Relaxed structures: TiVWSi6

One point defect at a time was put into TiVWSi6: Ti vacancy; W vacancy. The perfect cell has 36 atoms. Its lattice was held, and the atoms relaxed.

TiVWSi6 (P2), relaxed in PBEsol:
{"group": "P2", "cell": {"a": 4.608, "b": 6.406, "c": 4.627, "beta": 119.79}, "sites": [["Si", "2e", 0.1627, 0.6656, 0.3228], ["Si", "2e", 0.1632, 0.3376, 0.8467], ["Si", "2e", 0.3293, 0.9967, 0.1611], ["Ti", "1d", 0.5, 0.3319, 0.5], ["V", "1c", 0.5, 0.6665, 0], ["W", "1b", 0, 0.0019, 0.5]]}

A neutral Ti vacancy in TiVWSi6 (P2), 36-atom cell, relaxed in r2SCAN:
{"group": "C2", "cell": {"a": 9.292, "b": 12.824, "c": 8.007, "beta": 90.29}, "sites": [["Si", "4c", 0.0019, 0.5811, 0.6587], ["Si", "4c", 0.0026, 0.0812, 0.6584], ["Si", "4c", 0.1163, 0.4224, 0.079], ["Si", "4c", 0.1174, 0.7468, 0.9185], ["Si", "4c", 0.1205, 0.4169, 0.4179], ["Si", "4c", 0.1209, 0.9175, 0.4196], ["Si", "4c", 0.1214, 0.7516, 0.5861], ["Si", "4c", 0.1215, 0.2513, 0.5841], ["Si", "4c", 0.1283, 0.253, 0.9173], ["Si", "4c", 0.1306, 0.9163, 0.078], ["Si", "4c", 0.2427, 0.579, 0.8473], ["Si", "4c", 0.2488, 0.5834, 0.1533], ["Ti", "2a", 0, 0.0843, 0], ["Ti", "4c", 0.2494, 0.5841, 0.5003], ["V", "4c", 0.1241, 0.4145, 0.7484], ["V", "4c", 0.1282, 0.9172, 0.7506], ["W", "4c", 0.1245, 0.7514, 0.2513], ["W", "4c", 0.1276, 0.2481, 0.2487]]}

A neutral Ti vacancy in TiVWSi6 (P2), 36-atom cell, relaxed in PBEsol:
{"group": "C2", "cell": {"a": 9.264, "b": 12.813, "c": 7.989, "beta": 90.28}, "sites": [["Si", "4c", 0.0018, 0.5811, 0.6599], ["Si", "4c", 0.0026, 0.0812, 0.6596], ["Si", "4c", 0.1164, 0.4229, 0.0791], ["Si", "4c", 0.1176, 0.7463, 0.9184], ["Si", "4c", 0.1214, 0.4171, 0.4182], ["Si", "4c", 0.1217, 0.9177, 0.4195], ["Si", "4c", 0.1219, 0.7515, 0.5858], ["Si", "4c", 0.122, 0.2512, 0.5841], ["Si", "4c", 0.128, 0.253, 0.9174], ["Si", "4c", 0.1299, 0.9163, 0.0778], ["Si", "4c", 0.2434, 0.5788, 0.8455], ["Si", "4c", 0.2495, 0.5834, 0.1553], ["Ti", "2a", 0, 0.0844, 0], ["Ti", "4c", 0.2495, 0.5842, 0.5005], ["V", "4c", 0.1242, 0.4146, 0.7485], ["V", "4c", 0.1283, 0.917, 0.7507], ["W", "4c", 0.1247, 0.7514, 0.2513], ["W", "4c", 0.1278, 0.2483, 0.2487]]}

A neutral W vacancy in TiVWSi6 (P2), 36-atom cell, relaxed in r2SCAN:
{"group": "C2", "cell": {"a": 9.292, "b": 12.824, "c": 8.007, "beta": 90.29}, "sites": [["Si", "4c", 0.0007, 0.8757, 0.6664], ["Si", "4c", 0.0018, 0.0362, 0.1558], ["Si", "4c", 0.0032, 0.3773, 0.6681], ["Si", "4c", 0.006, 0.5416, 0.8322], ["Si", "4c", 0.1187, 0.7121, 0.9213], ["Si", "4c", 0.1216, 0.2069, 0.5933], ["Si", "4c", 0.122, 0.7066, 0.5938], ["Si", "4c", 0.1282, 0.2057, 0.9062], ["Si", "4c", 0.245, 0.8783, 0.8387], ["Si", "4c", 0.2452, 0.5414, 0.6725], ["Si", "4c", 0.2456, 0.0421, 0.6718], ["Si", "4c", 0.2476, 0.876, 0.1617], ["Ti", "4c", 0.126, 0.7076, 0.2526], ["Ti", "4c", 0.1268, 0.2098, 0.2477], ["V", "2b", 0, 0.0419, 0.5], ["V", "2b", 0, 0.5424, 0.5], ["V", "4c", 0.2496, 0.5425, 0.998], ["W", "2a", 0, 0.3723, 0], ["W", "4c", 0.2497, 0.3748, 0.4965]]}

A neutral W vacancy in TiVWSi6 (P2), 36-atom cell, relaxed in PBEsol:
{"group": "C2", "cell": {"a": 9.264, "b": 12.813, "c": 7.989, "beta": 90.28}, "sites": [["Si", "4c", 0.0005, 0.8754, 0.6668], ["Si", "4c", 0.0021, 0.0362, 0.1562], ["Si", "4c", 0.003, 0.3772, 0.6683], ["Si", "4c", 0.0056, 0.542, 0.8321], ["Si", "4c", 0.1189, 0.7126, 0.9219], ["Si", "4c", 0.1215, 0.2067, 0.5923], ["Si", "4c", 0.1222, 0.7063, 0.5927], ["Si", "4c", 0.128, 0.2056, 0.9072], ["Si", "4c", 0.2454, 0.8783, 0.8383], ["Si", "4c", 0.2463, 0.5416, 0.6726], ["Si", "4c", 0.2463, 0.8758, 0.1612], ["Si", "4c", 0.2465, 0.0423, 0.6714], ["Ti", "4c", 0.1259, 0.7076, 0.2526], ["Ti", "4c", 0.1269, 0.21, 0.2476], ["V", "2b", 0, 0.0414, 0.5], ["V", "2b", 0, 0.5421, 0.5], ["V", "4c", 0.2494, 0.5425, 0.9982], ["W", "2a", 0, 0.3726, 0], ["W", "4c", 0.2497, 0.3747, 0.4967]]}
